Relaxed structures: Ti2Co

A uniaxial stress strained Ti2Co along [110]. Positive strain is tensile. The atoms and the rest of the lattice relaxed, so that the only stress is the imposed one.

Ti2Co (I4/mmm), spin-polarized, relaxed in PBEsol (our DFT code):
{"group": "I4/mmm", "cell": {"a": 2.953, "c": 9.454}, "sites": [["Co", "2a", 0, 0, 0], ["Ti", "4e", 0, 0, 0.3443]]}

Ti2Co (I4/mmm), spin-polarized, relaxed in HSE06 (our DFT code):
{"group": "I4/mmm", "cell": {"a": 3.027, "c": 9.691}, "sites": [["Co", "2a", 0, 0, 0], ["Ti", "4e", 0, 0, 0.3449]]}

Ti2Co (I4/mmm), spin-polarized, relaxed in HSE03 (our DFT code):
{"group": "I4/mmm", "cell": {"a": 3.027, "c": 9.702}, "sites": [["Co", "2a", 0, 0, 0], ["Ti", "4e", 0, 0, 0.3451]]}

Ti2Co (I4/mmm), -1.2% uniaxial strain along [110], spin-polarized, relaxed in PBEsol (our DFT code):
{"group": "Fmmm", "cell": {"a": 4.126, "b": 4.192, "c": 9.495}, "sites": [["Co", "4a", 0, 0, 0], ["Ti", "8i", 0, 0, 0.3443]]}

Ti2Co (I4/mmm), -1.2% uniaxial strain along [110], spin-polarized, relaxed in r2SCAN (VASP):
{"group": "Fmmm", "cell": {"a": 4.196, "b": 4.264, "c": 9.65}, "sites": [["Co", "4a", 0, 0, 0], ["Ti", "8i", 0, 0, 0.3453]]}

Ti2Co (I4/mmm), -1.2% uniaxial strain along [110], spin-polarized, relaxed in HSE06 (our DFT code):
{"group": "Fmmm", "cell": {"a": 4.229, "b": 4.29, "c": 9.732}, "sites": [["Co", "4a", 0, 0, 0], ["Ti", "8i", 0, 0, 0.345]]}

Ti2Co (I4/mmm), -1.2% uniaxial strain along [110], spin-polarized, relaxed in HSE03 (our DFT code):
{"group": "Fmmm", "cell": {"a": 4.229, "b": 4.291, "c": 9.748}, "sites": [["Co", "4a", 0, 0, 0], ["Ti", "8i", 0, 0, 0.3451]]}

Ti2Co (I4/mmm), +1.2% uniaxial strain along [110], spin-polarized, relaxed in PBEsol (our DFT code):
{"group": "Fmmm", "cell": {"a": 4.161, "b": 4.226, "c": 9.416}, "sites": [["Co", "4a", 0, 0, 0], ["Ti", "8i", 0, 0, 0.3443]]}

Ti2Co (I4/mmm), +1.2% uniaxial strain along [110], spin-polarized, relaxed in r2SCAN (VASP):
{"group": "Fmmm", "cell": {"a": 4.231, "b": 4.298, "c": 9.583}, "sites": [["Co", "4a", 0, 0, 0], ["Ti", "8i", 0, 0, 0.3452]]}

Ti2Co (I4/mmm), +1.2% uniaxial strain along [110], spin-polarized, relaxed in HSE06 (our DFT code):
{"group": "Fmmm", "cell": {"a": 4.271, "b": 4.331, "c": 9.653}, "sites": [["Co", "4a", 0, 0, 0], ["Ti", "8i", 0, 0, 0.3449]]}

Ti2Co (I4/mmm), +1.2% uniaxial strain along [110], spin-polarized, relaxed in HSE03 (our DFT code):
{"group": "Fmmm", "cell": {"a": 4.272, "b": 4.332, "c": 9.665}, "sites": [["Co", "4a", 0, 0, 0], ["Ti", "8i", 0, 0, 0.345]]}

Ti2Co (I4/mmm), +2.4% uniaxial strain along [110], spin-polarized, relaxed in PBEsol (our DFT code):
{"group": "Fmmm", "cell": {"a": 4.146, "b": 4.277, "c": 9.382}, "sites": [["Co", "4a", 0, 0, 0], ["Ti", "8i", 0, 0, 0.3443]]}

Ti2Co (I4/mmm), +2.4% uniaxial strain along [110], spin-polarized, relaxed in r2SCAN (VASP):
{"group": "Fmmm", "cell": {"a": 4.214, "b": 4.349, "c": 9.556}, "sites": [["Co", "4a", 0, 0, 0], ["Ti", "8i", 0, 0, 0.3451]]}

Ti2Co (I4/mmm), +2.4% uniaxial strain along [110], spin-polarized, relaxed in HSE06 (our DFT code):
{"group": "Fmmm", "cell": {"a": 4.262, "b": 4.383, "c": 9.617}, "sites": [["Co", "4a", 0, 0, 0], ["Ti", "8i", 0, 0, 0.3449]]}

Ti2Co (I4/mmm), +2.4% uniaxial strain along [110], spin-polarized, relaxed in HSE03 (our DFT code):
{"group": "Fmmm", "cell": {"a": 4.261, "b": 4.383, "c": 9.631}, "sites": [["Co", "4a", 0, 0, 0], ["Ti", "8i", 0, 0, 0.345]]}

Ti2Co (I4/mmm), +2.4% uniaxial strain along [110], other dimensions held, spin-polarized, relaxed in PBEsol (our DFT code):
{"group": "Fmmm", "cell": {"a": 4.176, "b": 4.277, "c": 9.454}, "sites": [["Co", "4a", 0, 0, 0], ["Ti", "8i", 0, 0, 0.3445]]}

Ti2Co (I4/mmm), +2.4% uniaxial strain along [110], other dimensions held, spin-polarized, relaxed in r2SCAN (VASP):
{"group": "Fmmm", "cell": {"a": 4.247, "b": 4.349, "c": 9.613}, "sites": [["Co", "4a", 0, 0, 0], ["Ti", "8i", 0, 0, 0.3453]]}

Ti2Co (I4/mmm), +2.4% uniaxial strain along [110], other dimensions held, spin-polarized, relaxed in HSE06 (our DFT code):
{"group": "Fmmm", "cell": {"a": 4.28, "b": 4.383, "c": 9.691}, "sites": [["Co", "4a", 0, 0, 0], ["Ti", "8i", 0, 0, 0.3449]]}

Ti2Co (I4/mmm), +2.4% uniaxial strain along [110], other dimensions held, spin-polarized, relaxed in HSE03 (our DFT code):
{"group": "Fmmm", "cell": {"a": 4.281, "b": 4.383, "c": 9.702}, "sites": [["Co", "4a", 0, 0, 0], ["Ti", "8i", 0, 0, 0.345]]}
